V2MoC2 (Cmc21)

This crystal was derived from Cr3C2 (Cmcm) by replacing 66.7% of the Cr by V in an ordered pattern, then replacing Cr by Mo.

Structure relaxed by r2SCAN in the program VASP. Relaxed separately: PBEsol (GPAW) and the machine-learned potential SevenNet-l3i5.

Computing times, on virtual CPUs of a shared Intel Xeon server
Method | k-points | One run
r2SCAN (VASP) | 11×11×5 | not given
PBEsol (GPAW) | 11×11×5 | 2 min on 8 CPUs
MS-B86bl (VASP) | 11×11×5 | not given
TPSS (VASP) | 11×11×5 | not given
SevenNet-l3i5 | n/a | 1.3 s on 1 CPU
One run is the wall time to compute the 10-atom cell from scratch, at fixed geometry with those k-points, plus any analysis of its bands, orbitals and charges, which differs between methods.

The formation energy's elemental references include diamond-cubic C. Optical values are for the mean permittivity over polarisations, from direct transitions, broadened by 0.1 eV or more, and lack excitons, local fields and phonons. They have a k-mesh of their own (16×16×8), which can leave them a few per cent off. Free electrons have Gaussian fillings of 0.2 eV here, and an assumed damping of 0.1 eV. In tests on known metals, the reflectance of orange or red light was typically 5 points off, but up to 30 in coloured ones such as copper and gold. In tests on known crystals, the index and extinction at 193 nm were typically 0.1 off, and at times 0.6. The density of states is a broadened average over interpolated bands, and can be 20% or more from the value at the Fermi level itself.

data_V2MoC2
_symmetry_space_group_name_H-M 'Cmc21'
_symmetry_Int_Tables_number 36
_cell_length_a 2.981
_cell_length_b 9.591
_cell_length_c 7.194
_cell_angle_alpha 90
_cell_angle_beta 90
_cell_angle_gamma 90
loop_
_atom_site_label
_atom_site_fract_x
_atom_site_fract_y
_atom_site_fract_z
C1 0 0.0066 0.4973
C2 0 0.266 0.2481
V1 0 0.0924 0.7509
V2 0 0.6403 0.4301
Mo1 0 0.6395 0.0736

Property | Method and value
Formation energy (eV/atom) | r2SCAN gives −0.465, PBEsol gives −0.431, SevenNet-l3i5 gives −0.386
Volume per atom (Å³) | r2SCAN gives 10.28, PBEsol gives 10.10, SevenNet-l3i5 gives 10.31
Reflectance at 589 nm (%) | r2SCAN gives 56.1, PBEsol gives 51.1
Refractive index at 589 nm | r2SCAN gives 3.28, PBEsol gives 3.26
Extinction coefficient at 193 nm | r2SCAN gives 2.50, PBEsol gives 2.61
Bulk modulus (GPa) | SevenNet-l3i5 gives 254
Density of states at E_F (states/eV per atom) | r2SCAN gives 0.54, PBEsol gives 0.57

It has no band gap in r2SCAN, and the states at the Fermi level are mainly V d and Mo d.

At 0 K, SevenNet-l3i5 finds it unstable, with imaginary vibration in a supercell of 80 atoms (down to 61i cm⁻¹).